Crystal record: Hf8Mo3WPb4 (I4/mmm)

Hf8Mo3WPb4 was modelled from Hf2MoIn (P4/mmm) by replacing In by Pb, then replacing 25% of the Mo by W in an ordered pattern.

r2SCAN: meta-GGA DFT (VASP), gave the structure
PBEsol: plane-wave DFT (VASP), relaxed for itself
PET-OMat-S: machine-learned potential, relaxed for itself

Computing times, on virtual CPUs of a shared Intel Xeon server
Method | k-points | One run
r2SCAN (VASP) | 5×5×5 | not given
r2SCAN (GPAW) | 5×5×5 | 24 min on 8 CPUs
PBEsol (VASP) | 5×5×5 | not given
PET-OMat-S | n/a | under 1 s on 1 CPU
One run is the wall time to compute the 16-atom cell from scratch, at fixed geometry with those k-points, plus any analysis of its bands, orbitals and charges, which differs between methods.

The density of states is a broadened average over interpolated bands, and can be 20% or more from the value at the Fermi level itself. The k-mesh alone can make changes of about 3% in the density of states, so its trend here is hardly resolved.

{"space_group": "I4/mmm (No. 139)", "abc_angstrom": [7.062, 7.062, 13.034], "angles": [90, 90, 90], "sites": [["W", "2b", 0, 0, 0.5], ["Mo", "4c", 0, 0.5, 0], ["Mo", "2a", 0, 0, 0], ["Pb", "4e", 0, 0, 0.2496], ["Pb", "4d", 0, 0.5, 0.25], ["Hf", "16m", 0.2501, 0.2501, 0.1138]]}

Method | Formation energy (eV/atom) | Volume per atom (Å³) | Bulk modulus (GPa) | Density of states within 0.4 eV of E_F (states/eV per atom)
r2SCAN | −0.109 | 20.32 | n/a | 0.46
PBEsol | −0.091 | 19.97 | n/a | 0.52
PET-OMat-S | −0.041 | 21.06 | 96 | n/a

It has no band gap in r2SCAN.

At 0 K, PET-OMat-S finds no imaginary vibration in a supercell of 64 atoms.